Orthorhombic WHfTaReS8 from first principles

WHfTaReS8 was derived from WMoRe2S8 (Pmm2; itself made from MoS2 by substitution) by replacing Mo by Hf, then replacing 50% of the Re by Ta in an ordered pattern.

How was it computed?
The geometry is from PBE+D3(BJ) (VASP, 450 eV cutoff) under symmetry constraints. Single-point runs followed with SCAN (GPAW).

Computing times, on virtual CPUs of a shared server
Method | k-points | One run
PBE+D3(BJ) (VASP) | 10×3×6 | not given
SCAN (GPAW) | 10×3×6 | 7.3 min on 8 CPUs
One run is the wall time to compute the 12-atom cell from scratch, at fixed geometry with those k-points, plus any analysis of its bands, orbitals and charges, which differs between methods.

The density of states is a broadened average over interpolated bands, and can be 20% or more from the value at the Fermi level itself. The formation energy's elemental references include the S8 molecule.

Where are the atoms?
data_WHfTaReS8
_symmetry_space_group_name_H-M 'Pmm2'
_symmetry_Int_Tables_number 25
_cell_length_a 3.235
_cell_length_b 12.041
_cell_length_c 5.657
_cell_angle_alpha 90
_cell_angle_beta 90
_cell_angle_gamma 90
loop_
_atom_site_label
_atom_site_fract_x
_atom_site_fract_y
_atom_site_fract_z
S1 0.5 0.37 0.8385
S2 0 0.1285 0.6814
S3 0 0.3728 0.324
S4 0.5 0.1357 0.1602
Hf1 0 0 0.3248
W1 0.5 0 0.842
Ta1 0 0.5 0.6632
Re1 0.5 0.5 0.1617

What does the calculation predict?
Property | PBE+D3(BJ) | SCAN
Formation energy (eV/atom) | −1.043 | n/a
Volume per atom (Å³) | 18.36 | n/a
Density of states within 0.4 eV of E_F (states/eV per atom) | 0.27 | 0.23

It has no band gap in PBE+D3(BJ), and the states at the Fermi level are mainly W d and S p.